Relaxed structures: Co3PdTe8

A uniaxial stress strained Co3PdTe8 along [010]. Positive strain is tensile. Indices refer to the conventional cell of the ordered crystal (C2/m). On the hexagonal axes of the simpler crystal in which Co and Pd aren't told apart, [010] is of the type <11-20>. The atoms and the rest of the lattice relaxed, so that the only stress is the imposed one.

Co3PdTe8 (C2/m), -1.6% uniaxial strain along [010], relaxed in r2SCAN (VASP):
{"group": "C2/m", "cell": {"a": 11.187, "b": 7.559, "c": 8.63, "beta": 128.86}, "sites": [["Co", "2a", 0, 0, 0], ["Co", "4f", 0.25, 0.25, 0.5], ["Pd", "2b", 0, 0.5, 0], ["Te", "4i", 0.0508, 0, 0.3351], ["Te", "4i", 0.0571, 0.5, 0.3526], ["Te", "8j", 0.2058, 0.2389, 0.1732]]}

Co3PdTe8 (C2/m), -1.6% uniaxial strain along [010], relaxed in PBEsol (VASP):
{"group": "C2/m", "cell": {"a": 10.588, "b": 7.507, "c": 8.442, "beta": 127.72}, "sites": [["Co", "2a", 0, 0, 0], ["Co", "4f", 0.25, 0.25, 0.5], ["Pd", "2b", 0, 0.5, 0], ["Te", "4i", 0.0449, 0, 0.3332], ["Te", "4i", 0.0516, 0.5, 0.3513], ["Te", "8j", 0.2128, 0.2381, 0.1754]]}

Co3PdTe8 (C2/m), -0.8% uniaxial strain along [010], relaxed in r2SCAN (VASP):
{"group": "C2/m", "cell": {"a": 11.168, "b": 7.621, "c": 8.636, "beta": 129.22}, "sites": [["Co", "2a", 0, 0, 0], ["Co", "4f", 0.25, 0.25, 0.5], ["Pd", "2b", 0, 0.5, 0], ["Te", "4i", 0.0509, 0, 0.3352], ["Te", "4i", 0.0571, 0.5, 0.3524], ["Te", "8j", 0.2055, 0.2387, 0.1729]]}

Co3PdTe8 (C2/m), -0.8% uniaxial strain along [010], relaxed in PBEsol (VASP):
{"group": "C2/m", "cell": {"a": 10.569, "b": 7.568, "c": 8.443, "beta": 128.03}, "sites": [["Co", "2a", 0, 0, 0], ["Co", "4f", 0.25, 0.25, 0.5], ["Pd", "2b", 0, 0.5, 0], ["Te", "4i", 0.0452, 0, 0.3337], ["Te", "4i", 0.0518, 0.5, 0.3515], ["Te", "8j", 0.2123, 0.2379, 0.1748]]}

Co3PdTe8 (C2/m), +0.8% uniaxial strain along [010], relaxed in r2SCAN (VASP):
{"group": "C2/m", "cell": {"a": 11.115, "b": 7.744, "c": 8.643, "beta": 129.76}, "sites": [["Co", "2a", 0, 0, 0], ["Co", "4f", 0.25, 0.25, 0.5], ["Pd", "2b", 0, 0.5, 0], ["Te", "4i", 0.0511, 0, 0.3358], ["Te", "4i", 0.0571, 0.5, 0.3522], ["Te", "8j", 0.2049, 0.2384, 0.1723]]}

Co3PdTe8 (C2/m), +0.8% uniaxial strain along [010], relaxed in PBEsol (VASP):
{"group": "C2/m", "cell": {"a": 10.511, "b": 7.69, "c": 8.428, "beta": 128.47}, "sites": [["Co", "2a", 0, 0, 0], ["Co", "4f", 0.25, 0.25, 0.5], ["Pd", "2b", 0, 0.5, 0], ["Te", "4i", 0.2004, 0, 0.6485], ["Te", "4i", 0.211, 0.5, 0.6656], ["Te", "8j", 0.0376, 0.2375, 0.826]]}

Co3PdTe8 (C2/m), +1.6% uniaxial strain along [010], relaxed in r2SCAN (VASP):
{"group": "C2/m", "cell": {"a": 11.079, "b": 7.805, "c": 8.627, "beta": 129.84}, "sites": [["Co", "2a", 0, 0, 0], ["Co", "4f", 0.25, 0.25, 0.5], ["Pd", "2b", 0, 0.5, 0], ["Te", "4i", 0.205, 0, 0.6478], ["Te", "4i", 0.2151, 0.5, 0.6638], ["Te", "8j", 0.0327, 0.2382, 0.8281]]}

Co3PdTe8 (C2/m), +1.6% uniaxial strain along [010], relaxed in PBEsol (VASP):
{"group": "C2/m", "cell": {"a": 10.477, "b": 7.751, "c": 8.378, "beta": 128.27}, "sites": [["Co", "2a", 0, 0, 0], ["Co", "4f", 0.25, 0.25, 0.5], ["Pd", "2b", 0, 0.5, 0], ["Te", "4i", 0.2005, 0, 0.6485], ["Te", "4i", 0.2107, 0.5, 0.6651], ["Te", "8j", 0.0377, 0.2374, 0.8265]]}

Co3PdTe8 (C2/m), +1.6% uniaxial strain along [010], other dimensions held, relaxed in r2SCAN (VASP):
{"group": "C2/m", "cell": {"a": 11.147, "b": 7.805, "c": 8.643, "beta": 129.53}, "sites": [["Co", "2a", 0, 0, 0], ["Co", "4f", 0.25, 0.25, 0.5], ["Pd", "2b", 0, 0.5, 0], ["Te", "4i", 0.053, 0, 0.3377], ["Te", "4i", 0.0591, 0.5, 0.3539], ["Te", "8j", 0.2027, 0.2383, 0.1704]]}

Co3PdTe8 (C2/m), +1.6% uniaxial strain along [010], other dimensions held, relaxed in PBEsol (VASP):
{"group": "C2/m", "cell": {"a": 10.543, "b": 7.751, "c": 8.443, "beta": 128.33}, "sites": [["Co", "2a", 0, 0, 0], ["Co", "4f", 0.25, 0.25, 0.5], ["Pd", "2b", 0, 0.5, 0], ["Te", "4i", 0.0473, 0, 0.3364], ["Te", "4i", 0.0539, 0.5, 0.3533], ["Te", "8j", 0.2094, 0.2375, 0.1721]]}
